Magnetic moments of V3CoAg3O8 (P-1)

The starting structure is that of Li3Fe3CoO8 (R-3m), with Fe replaced by V, and Li replaced by Ag.

Method
VASP relaxed the atoms and the lattice in PBE+U, with PBE PAW potentials (O, V_pv, Co, Ag), a 520 eV cutoff, Gaussian smearing of 0.05 eV, U = 3.25 eV on V d, U = 3.32 eV on Co d and 5×5×5 k-points along the computed cell's own vectors. The spins are collinear and spin–orbit coupling is left out, so no moment has an orbital part. An atom's moment is the part within a sphere round it, so the atoms' moments needn't add up to the cell's. In a test, such moments on V to Ni lay typically 0.2 to 0.4 μB from measured ordered moments. In a test, a search of spin orders like the one below ended with antiparallel spins for three in four known antiferromagnets, and with parallel ones for seven in eight ferromagnets.

Computing times, on virtual CPUs of a shared Intel Xeon server
Method | k-points | Work | Runs | Total CPU time
PBE+U (VASP) | 5×5×5 | 1 cell of 15 atoms, relaxed | 67 | 59 h
A total includes any relaxation, mostly from another method's geometry, and further runs for band edges, spin states, other properties or references, whose cells and meshes can differ.

The PBE+U formation energy is against the pure elements, each relaxed by the same method but with no U on V or Co. It includes the fitted corrections of Wang et al. (2021) that the Materials Project uses: −0.687 eV for each O, −1.700 eV for each V and −1.638 eV for each Co. In a test on known compounds, such values lay typically 0.05 eV per atom from measured enthalpies, and over 0.18 in one case of ten. It doesn't show whether the crystal is stable against other compounds.

Structure
The crystal is triclinic (P-1). Its 15-atom cell in POSCAR format:
V3CoAg3O8
1.0
4.3367 2.5679 7.9646
-1.5725 2.6428 6.5308
1.4545 -2.63 6.4984
O V Co Ag
8 3 1 3
Direct
0.3989 0.7132 0.74
0.8903 0.7033 0.2417
0.8834 0.2411 0.7062
0.3767 0.234 0.219
0.6226 0.7617 0.7817
0.1159 0.7546 0.2946
0.109 0.2924 0.759
0.6005 0.2825 0.2607
0.4997 0.9979 0.5004
0.4997 0.4979 0.0004
0.9997 0.4979 0.5004
0.9997 0.9979 0.0004
0.9997 0.9979 0.5004
0.4997 0.9979 0.0004
0.9997 0.4979 0.0004

Spin moments in μB, in the same order of atoms:
PBE+U: 0.07 0.01 0.03 −0.01 −0.01 0.03 0.01 0.07 −1.87 −1.00 1.03 2.69 0.00 0.00 0.00

Results
Net spin moment of the 15-atom cell: PBE+U gives 1.00 μB
Formation energy: PBE+U gives −1.699 eV/atom
Volume: PBE+U gives 13.46 Å³ per atom

In PBE+U the state given has antiparallel spins that don't cancel, and a gap at the computed k-points. Its spins started with sizes of 3 μB on V and 4 μB on Co. The crystal was first relaxed from a start with parallel spins, and two other patterns of signs were then tried at that geometry. The lower lay 111 meV per atom of Co or V below the first state, so it was relaxed in its turn and was taken further. The first had parallel spins, with a net moment of 9.00 μB for this cell. An order that wasn't tried may lie lower. The same was done from low starting moments on Co, which ended 40 meV per atom higher, with up to 0.1 μB on Co. While the symmetry was kept, the lowest of these states had partly filled d levels and no gap. So it was relaxed again with no symmetry, which lets the d orbitals fill otherwise. That lowered it by 22 meV per atom, and gave the structure and values here. The orders weren't compared again. Any distortions of under 0.02 Å were then averaged out. The crystal started in the space group R-3m and ended in P-1. That change may belong to this one state at 0 K, and need not be seen in a sample.